Bi2YInO6 (Pc)

This crystal was built from BiInO3 (Pna21) by replacing 50% of the In by Y in an ordered pattern.

Method
The geometry is from r2SCAN (VASP, 520 eV cutoff) under symmetry constraints. Single-point runs followed with the hybrid HSE06 (VASP). Values from PBEsol (VASP) follow a separate relaxation.

Computing times, on virtual CPUs of a shared Intel Xeon server
Method | k-points | One run
r2SCAN (VASP) | 4×4×3 | 3.9 min on 12 CPUs
PBEsol (VASP) | 4×4×3 | 3.8 min on 4 CPUs
rSCAN (VASP) | 4×4×3 | 4.5 min on 8 CPUs
r2SCAN-L (VASP) | 4×4×3 | 2.5 min on 8 CPUs
TPSSh (VASP) | 2×2×2 | 7.9 min on 16 CPUs
HSE06 (VASP) | 2×2×2 | 9.4 min on 16 CPUs
One run is the wall time to compute the 20-atom cell from scratch, at fixed geometry with those k-points, plus any analysis of its bands, orbitals and charges, which differs between methods.

Spin-orbit coupling is left out of the properties listed below, though the crystal holds Bi. Optical values are for the mean permittivity over polarisations, from direct transitions, broadened by 0.1 eV or more, and lack excitons, local fields and phonons. They have a k-mesh of their own (6×6×4), which can leave them a few per cent off. For HSE06 they come from the transitions of r2SCAN, all moved by the difference between the direct gaps, which can jump by a few tenths of an eV where that gap changes its k-point or its bands. The onset of absorption is not the band gap. In tests on known crystals, it was typically 23% too low in PBEsol and 8% too low in r2SCAN, but 9% too high with the hybrid HSE06.

Properties
Method | Band gap (eV) | Formation energy (eV/atom) | Volume per atom (Å³) | Onset of strong absorption (10 per μm), in eV
r2SCAN | 3.45 | −2.077 | 14.78 | 3.74
HSE06 | 4.18 | n/a | n/a | 4.46
PBEsol | 2.94 | −1.961 | 14.50 | 3.20

In r2SCAN the gap is indirect; the valence edge is mainly O p.

Stability
At 0 K, the machine-learned potential MACE-MPA-0 finds no imaginary vibration in a supercell of 80 atoms. Its r2SCAN energy of mixing from BiInO3 and BiYO3 in the Pna21 structure is +5 meV/atom.

Structure
The crystal is monoclinic (Pc). Its primitive cell in extended XYZ format, in Å:
20
Lattice="6.0883 0 0 0 5.7013 -0.0504 0 -0.074 8.5184" pbc="T T T"
O 0.283 3.44 8.16
O 5.784 2.105 3.976
O 2.761 0.627 3.926
O 3.348 4.919 8.21
O 0.98 0.888 6.206
O 5.073 4.834 1.914
O 2.064 3.776 1.921
O 4.059 1.946 6.199
O 1.249 1.06 1.2
O 4.897 4.554 5.434
O 1.795 3.874 5.434
O 4.235 1.74 1.2
In 0.008 2.817 6.113
In 3.037 0.003 1.879
Y 6.066 2.828 1.896
Y 3.066 5.641 6.13
Bi 0.366 -0.009 4.298
Bi 5.73 5.648 -0.015
Bi 2.678 2.878 0.014
Bi 3.403 2.76 4.27